Monoclinic Mo3TiS7Te from first principles

Mo3TiS7Te was modelled from Mo3VS7Te (Pm; itself made from MoS2 by substitution) by replacing V by Ti.

How was it computed?
Structure relaxed by r2SCAN+D3(BJ) in the program VASP. Relaxed separately: rev-vdW-DF2 (Quantum ESPRESSO) and optPBE-vdW (VASP).

Computing times, on virtual CPUs of a shared Intel Xeon server
Method | k-points | One run
r2SCAN+D3(BJ) (VASP) | 6×10×3 | not given
rev-vdW-DF2 (Quantum ESPRESSO) | 6×10×3 | 6.7 min on 16 CPUs
optPBE-vdW (VASP) | 6×10×3 | not given
One run is the wall time to compute the 12-atom cell from scratch, at fixed geometry with those k-points, plus any analysis of its bands, orbitals and charges, which differs between methods.

The formation energy's elemental references include the S8 molecule. optPBE-vdW is a nonlocal van der Waals functional whose exchange was fitted to molecular dimers. The density of states is a broadened average over interpolated bands, and can be 20% or more from the value at the Fermi level itself.

Where are the atoms?
The crystal is monoclinic (Pm). Its primitive cell in extended XYZ format, in Å:
12
Lattice="5.6456 0 0.0055 0 3.2474 0 0.0095 0 12.4228" pbc="T T T"
S 4.691 1.624 7.748
S 0.949 1.624 4.79
S 4.697 1.624 10.743
S 0.944 1.624 1.728
S 1.887 0 7.706
S 3.762 0 4.724
S 1.877 0 10.794
Ti 1.032 1.624 9.245
Mo 4.746 1.624 3.263
Mo 1.852 0 3.258
Mo 3.73 0 9.244
Te 3.764 0 1.327

What does the calculation predict?
Property | r2SCAN+D3(BJ) | rev-vdW-DF2 | optPBE-vdW
Formation energy (eV/atom) | −1.004 | −0.969 | −0.954
Volume per atom (Å³) | 18.98 | 18.94 | 19.96
Density of states within 0.4 eV of E_F (states/eV per atom) | 0.33 | 0.40 | 0.41

It has no band gap in r2SCAN+D3(BJ), and the states at the Fermi level are mainly Mo d, S p and Ti d.